Crystal record: PbCd4SSe4 (R3m)

The starting structure is that of CdSe (Fm-3m), with 1/5 of the Cd replaced by Pb and 1/5 of the Se replaced by S in one ordered arrangement.

Method
Structure relaxed by r2SCAN in the program VASP. Also run on that structure: the hybrid HSE06 (VASP). Relaxed separately: PBEsol (VASP).

Computing times, on virtual CPUs of a shared AMD EPYC server
Method | k-points | One run
r2SCAN (VASP) | 9×9×9 | 5.4 min on 16 CPUs
PBEsol (VASP) | 9×9×9 | 2.9 min on 6 CPUs
mBEEF (VASP) | 9×9×9 | 4.7 min on 8 CPUs
HSE06 (VASP) | 8×8×8 | 3 h on 16 CPUs
One run is the wall time to compute the 10-atom cell from scratch, at fixed geometry with those k-points, plus any analysis of its bands, orbitals and charges, which differs between methods. HSE06 (VASP) takes its exact exchange from every second k-point along each axis.

A machine-learned potential finds that this structure, once disturbed, distorts and gains at least 20 meV per atom. The HSE06 k-mesh misses a band edge, which was reached by a step of 0.09 eV along the r2SCAN bands. Spin-orbit coupling is left out of the properties listed below, though the crystal holds Pb. The formation energy's elemental references include the S8 molecule. The density of states is a broadened average over interpolated bands, and can be 20% or more from the value at the Fermi level itself.

Structure
{"space_group": "R3m (No. 160, hexagonal axes)", "abc_angstrom": [4.052, 4.052, 49.86], "angles": [90, 90, 120], "sites": [["S", "3a", 0, 0, 0.7021], ["Se", "3a", 0, 0, 0.3065], ["Se", "3a", 0, 0, 0.8954], ["Se", "3a", 0, 0, 0.4975], ["Se", "3a", 0, 0, 0.0986], ["Cd", "3a", 0, 0, 0.0052], ["Cd", "3a", 0, 0, 0.1967], ["Cd", "3a", 0, 0, 0.7979], ["Cd", "3a", 0, 0, 0.3992], ["Pb", "3a", 0, 0, 0.601]]}

Properties
Property | r2SCAN | HSE06 | PBEsol
Band gap (eV) | 0.19 | 0.51 | 0.00
Formation energy (eV/atom) | −0.655 | n/a | −0.489
Volume per atom (Å³) | 23.63 | n/a | 22.89
Density of states at E_F (states/eV per atom) | n/a | n/a | 0.09

Stability
At 0 K, the machine-learned potential MACE-MPA-0 finds it unstable, with imaginary vibration at the zone centre (down to 41i cm⁻¹).